Relaxed structures: SrCu2Sb2

In SrCu2Sb2, one Cu atom in 12 (4-fold site) was replaced by Mn or Zn. All runs used one cell of 30 atoms, in which the atoms and the lattice relaxed.

SrCu2Sb2 (Cmme), relaxed in PBEsol (VASP):
{"group": "Cmme", "cell": {"a": 6.394, "b": 6.411, "c": 10.656}, "sites": [["Cu", "4a", 0.25, 0, 0], ["Cu", "4g", 0, 0.25, 0.367], ["Sb", "4b", 0.25, 0, 0.5], ["Sb", "4g", 0, 0.25, 0.1286], ["Sr", "4g", 0, 0.25, 0.7619]]}

Mn substituting for Cu (4-fold site) in SrCu2Sb2 (Cmme), 1 in 12, spin-polarized, relaxed in PBEsol (VASP):
{"group": "C222", "cell": {"a": 6.394, "b": 19.307, "c": 10.666}, "sites": [["Cu", "2b", 0, 0.5, 0], ["Cu", "4g", 0, 0.1639, 0], ["Cu", "4g", 0, 0.3343, 0], ["Cu", "4k", 0.25, 0.25, 0.6345], ["Cu", "8l", 0.25, 0.4164, 0.3691], ["Mn", "2a", 0, 0, 0], ["Sb", "2c", 0, 0.5, 0.5], ["Sb", "2d", 0, 0, 0.5], ["Sb", "4h", 0, 0.1673, 0.5], ["Sb", "4h", 0, 0.3327, 0.5], ["Sb", "4k", 0.25, 0.25, 0.8735], ["Sb", "8l", 0.2496, 0.4177, 0.1304], ["Sr", "4k", 0.25, 0.25, 0.2368], ["Sr", "8l", 0.2483, 0.4146, 0.757]]}

Zn substituting for Cu (4-fold site) in SrCu2Sb2 (Cmme), 1 in 12, relaxed in PBEsol (VASP):
30
Lattice="4.5789 4.4885 0.0384 -9.1678 4.4986 -0.0765 0.0906 0.0003 10.6738" pbc="T T T"
Cu -2.05 2.264 0.007
Cu -4.862 4.49 -0.037
Cu -0.308 4.513 -0.002
Zn 4.356 4.499 0.037
Cu -6.636 6.732 -0.036
Cu -2.041 6.74 0.004
Sb -4.386 2.255 1.33
Sb 0.198 2.301 1.393
Sb -4.391 6.705 1.351
Sr -6.792 4.495 2.536
Sr -2.209 4.491 2.563
Sr 2.355 4.513 2.64
Cu 0.025 2.25 3.938
Cu -4.552 2.253 3.88
Cu -4.565 6.749 3.895
Sb -2.272 2.261 5.323
Sb -4.555 4.498 5.318
Sb -2.27 6.74 5.309
Sb 2.312 2.254 5.357
Sb 0.03 4.501 5.366
Sb 4.61 4.494 5.396
Cu -6.856 4.501 6.692
Cu -2.271 4.506 6.759
Cu 2.327 4.5 6.79
Sr -4.599 6.735 8.049
Sr -0.03 2.269 8.091
Sr -0.027 6.743 8.117
Sb -6.968 4.494 9.233
Sb -2.44 4.503 9.307
Sb 2.125 4.497 9.338
